Relaxed structures: SiBiTe3

The amount of Sn in a sheet of SiBiTe3 was varied, by putting it in place of one Bi atom in cells of 30 and 20 atoms. In each cell the atoms and the in-plane lattice relaxed.

Sn substituting for Bi in a sheet of SiBiTe3, 16.7% Sn, spin-polarized, relaxed in r2SCAN:
30
Lattice="0 12.6607 0 -10.9645 -6.3304 0 0 0 17.0405" pbc="T T F"
Te -6.028 -2.098 6.529
Te -9.768 -0.061 6.529
Te -6.134 2.159 6.529
Te -2.374 4.216 6.521
Te -6.126 6.278 6.521
Te -2.465 8.497 6.521
Te -9.801 -4.202 6.565
Te -2.425 -0.057 6.565
Te -9.703 4.258 6.565
Si -3.648 -2.106 7.364
Si -7.316 4.224 7.364
Si 0 4.212 7.364
Bi -7.322 -4.228 8.52
Bi -7.31 0 8.532
Sn 0 0 8.52
Bi -3.642 2.103 8.52
Bi -3.655 6.33 8.508
Bi 0 8.455 8.52
Si -3.648 -2.106 9.677
Si -7.317 4.224 9.677
Si 0 4.212 9.677
Te -8.591 -2.114 10.519
Te -4.838 -0.052 10.519
Te -1.164 2.129 10.476
Te -8.5 2.166 10.519
Te -4.937 4.232 10.511
Te -8.539 6.274 10.476
Te -1.197 6.269 10.511
Te -4.831 8.49 10.511
Te -1.262 10.588 10.476

Sn substituting for Bi in a sheet of SiBiTe3, 16.7% Sn, spin-polarized, relaxed in PBEsol:
30
Lattice="0 12.4959 0 -10.8218 -6.248 0 0 0 17.0405" pbc="T T F"
Te -5.979 -2.071 6.528
Te -9.626 -0.035 6.528
Te -6.039 2.106 6.528
Te -2.369 4.161 6.516
Te -6.034 6.219 6.516
Te -2.419 8.364 6.516
Te -9.664 -4.169 6.563
Te -2.379 -0.037 6.563
Te -9.601 4.206 6.563
Si -3.602 -2.08 7.365
Si -7.219 4.169 7.365
Si 0 4.159 7.365
Bi -7.227 -4.172 8.52
Bi -7.215 0 8.538
Sn 0 0 8.52
Bi -3.595 2.076 8.52
Bi -3.607 6.248 8.502
Bi 0 8.344 8.52
Si -3.602 -2.079 9.676
Si -7.22 4.168 9.676
Si 0 4.159 9.676
Te -8.453 -2.087 10.525
Te -4.788 -0.029 10.525
Te -8.403 2.116 10.525
Te -1.158 2.079 10.477
Te -4.843 4.177 10.513
Te -8.443 6.211 10.477
Te -1.196 6.213 10.513
Te -4.783 8.354 10.513
Te -1.221 10.454 10.477

Sn substituting for Bi in a sheet of SiBiTe3, 25% Sn, relaxed in r2SCAN:
20
Lattice="-10.932 6.3116 0 -3.6498 -6.3217 0 0 0 17.0405" pbc="T T F"
Te -2.491 -4.198 6.548
Te -6.016 -2.104 6.526
Te -9.746 -0.053 6.521
Te -6.109 2.152 6.52
Te -2.418 -0.059 6.563
Te -9.673 4.255 6.567
Si -10.939 -2.105 7.364
Si -3.638 -2.115 7.362
Bi -7.292 -0.004 8.52
Bi -10.956 2.111 8.52
Bi -3.622 2.091 8.52
Sn -10.929 6.31 8.52
Si -3.637 -2.113 9.678
Si -7.296 4.204 9.677
Te -4.808 -4.198 10.478
Te -8.568 -2.107 10.52
Te -1.26 -2.066 10.493
Te -12.171 -0.072 10.473
Te -4.835 -0.06 10.515
Te -8.477 2.145 10.52

Sn substituting for Bi in a sheet of SiBiTe3, 25% Sn, relaxed in PBEsol:
20
Lattice="-10.7857 6.2271 0 -3.5991 -6.2338 0 0 0 17.0405" pbc="T T F"
Te -2.448 -4.164 6.543
Te -5.962 -2.072 6.521
Te -9.598 -0.025 6.516
Te -6.011 2.099 6.514
Te -2.369 -0.033 6.561
Te -9.567 4.202 6.567
Si -10.787 -2.073 7.365
Si -3.589 -2.085 7.363
Bi -7.192 -0.004 8.52
Sn 0 0 8.52
Bi -10.809 2.085 8.52
Bi -3.577 2.065 8.52
Si -3.588 -2.083 9.677
Si -7.197 4.144 9.676
Te -4.755 -4.166 10.479
Te -8.423 -2.077 10.527
Te -1.217 -2.032 10.497
Te -12.022 -0.05 10.473
Te -4.785 -0.034 10.52
Te -8.377 2.091 10.525
